Magnetic moments of Mn4Pt2C (Fd-3m)

The starting structure is that of W4Ni2C (Fd-3m), with W replaced by Mn, and Ni replaced by Pt.

VASP relaxed the atoms and the lattice in PBE, with PBE PAW potentials (C, Mn_pv, Pt), a 520 eV cutoff, Gaussian smearing of 0.1 eV and 4×4×4 k-points along the computed cell's own vectors. The spins are collinear and spin–orbit coupling is left out, so no moment has an orbital part. An atom's moment is the part within a sphere round it, so the atoms' moments needn't add up to the cell's. In a test, such moments on V to Ni lay typically 0.2 to 0.4 μB from measured ordered moments.

Computing times, on virtual CPUs of a shared Intel Xeon server
Method | k-points | Work | Runs | Total CPU time
PBE (VASP) | 4×4×4 | 1 cell of 28 atoms, relaxed | 3 | 1.8 h
A total includes any relaxation, mostly from another method's geometry, and further runs for band edges, spin states, other properties or references, whose cells and meshes can differ.

The PBE formation energy is against the pure elements, each relaxed by the same method, and has no fitted corrections. In a test on known compounds, such values lay typically 0.05 eV per atom from measured enthalpies, and over 0.18 in one case of ten. It doesn't show whether the crystal is stable against other compounds.

The crystal is cubic (Fd-3m). Its 28-atom cell in POSCAR format:
Mn4Pt2C
1.0
0 5.6992 5.6992
5.6992 0 5.6992
5.6992 5.6992 0
C Mn Pt
4 16 8
Direct
0.125 0.125 0.125
0.125 0.125 0.625
0.625 0.125 0.125
0.125 0.625 0.125
0.4295 0.0705 0.0705
0.0705 0.4295 0.4295
0.0705 0.4295 0.0705
0.0705 0.0705 0.4295
0.4295 0.0705 0.4295
0.4295 0.4295 0.0705
0.1795 0.8205 0.1795
0.8205 0.1795 0.8205
0.8205 0.1795 0.1795
0.1795 0.1795 0.8205
0.1795 0.8205 0.8205
0.8205 0.8205 0.1795
0.625 0.625 0.625
0.625 0.625 0.125
0.125 0.625 0.625
0.625 0.125 0.625
0.8391 0.8391 0.8391
0.8391 0.8391 0.4827
0.4827 0.8391 0.8391
0.8391 0.4827 0.8391
0.4109 0.4109 0.4109
0.4109 0.4109 0.7673
0.4109 0.7673 0.4109
0.7673 0.4109 0.4109

Spin moments in μB, in the same order of atoms:
PBE: −0.25 −0.25 −0.25 −0.25 3.13 3.13 3.13 3.13 3.13 3.13 3.13 3.13 3.13 3.13 3.13 3.13 3.20 3.20 3.20 3.20 0.23 0.23 0.23 0.23 0.23 0.23 0.23 0.23

Property | Method and value
Net spin moment of the 28-atom cell | PBE gives 52.07 μB
Formation energy | PBE gives 0.000 eV/atom
Volume | PBE gives 13.22 Å³ per atom

In PBE the state given has parallel spins, and no gap or one of under 0.1 eV. Its spins started with sizes of 4 μB on Mn. The crystal was relaxed from a start with parallel spins. No other order was tried, so the true one is left open. The relaxation kept the symmetry of the atoms and their starting spins. Any distortions of under 0.02 Å were then averaged out.